Crystal record: AgTlV2O6 (C2/c)

The starting structure is Materials Project mp-18853.

VASP relaxed the atoms and the lattice in PBE+U, with PBE PAW potentials (O, V_pv, Ag, Tl_d), a 520 eV cutoff, Gaussian smearing of 0.05 eV, U = 3.25 eV on V d and 3×3×4 k-points along the computed cell's own vectors. r2SCAN was run once at that geometry, with no U, from the same starting spins. The spins are collinear and spin–orbit coupling is left out, so no moment has an orbital part. An atom's moment is the part within a sphere round it, so the atoms' moments needn't add up to the cell's.

Computing times, on virtual CPUs of a shared Intel Xeon server
Method | k-points | Work | Runs | Total CPU time
PBE+U (VASP) | 3×3×4 | 1 cell of 20 atoms, relaxed | 5 | 2.7 h
r2SCAN (VASP) | 3×3×4 | 1 cell of 20 atoms, fixed geometry | 1 | 90 min
A total includes any relaxation, mostly from another method's geometry, and further runs for band edges, spin states, other properties or references, whose cells and meshes can differ.

The PBE+U formation energy is against the pure elements, each relaxed by the same method but with no U on V. It includes the fitted corrections of Wang et al. (2021) that the Materials Project uses: −0.687 eV for each O and −1.700 eV for each V. In a test on known compounds, such values lay typically 0.05 eV per atom from measured enthalpies, and over 0.18 in one case of ten. It doesn't show whether the crystal is stable against other compounds.

The crystal is monoclinic (C2/c). Its 20-atom cell in extended XYZ format, in Å:
20
Lattice="5.5286 -5.2415 -0.0261 5.5286 5.2415 -0.0261 -1.5814 0 5.7738" pbc="T T T"
O 2.994 0.107 2.767
O 7.273 0.107 0.068
O 6.482 -0.107 2.955
O 2.203 -0.107 5.654
O 6.922 -2.412 1.278
O 3.345 -2.412 1.556
O 2.554 2.412 4.443
O 6.131 2.412 4.165
O 8.318 0.857 4.926
O 0.367 0.857 3.683
O 1.158 -0.857 0.796
O 9.109 -0.857 2.039
V 2.807 -0.858 1.229
V 7.46 -0.858 1.606
V 6.669 0.858 4.492
V 2.016 0.858 4.116
Ag 4.343 4.152 4.304
Ag 5.133 -4.152 1.417
Tl 4.343 -2.258 4.304
Tl 5.133 2.258 1.417

Spin moments in μB, in the same order of atoms:
PBE+U: 0.00 0.00 0.00 0.00 0.00 0.00 0.00 0.00 0.00 0.00 0.00 0.00 0.00 0.00 0.00 0.00 0.00 0.00 0.00 0.00
r2SCAN: 0.00 0.00 0.00 0.00 0.00 0.00 0.00 0.00 0.00 0.00 0.00 0.00 0.00 0.00 0.00 0.00 0.00 0.00 0.00 0.00

Property | Method and value
Net spin moment of the 20-atom cell | PBE+U gives 0.00 μB, r2SCAN gives 0.00 μB
Formation energy | PBE+U gives −1.899 eV/atom
Volume | PBE+U gives 16.71 Å³ per atom

In PBE+U the state given has no atom with a moment of 0.1 μB or more, and a gap at the computed k-points. Its spins started with sizes of 3 μB on V. The crystal was first relaxed from a start with parallel spins, and two other patterns of signs were then tried at that geometry. Both ended with much the same moments as the first. An order that wasn't tried may lie lower. The relaxation kept the symmetry of the atoms and their starting spins. Any distortions of under 0.02 Å were then averaged out.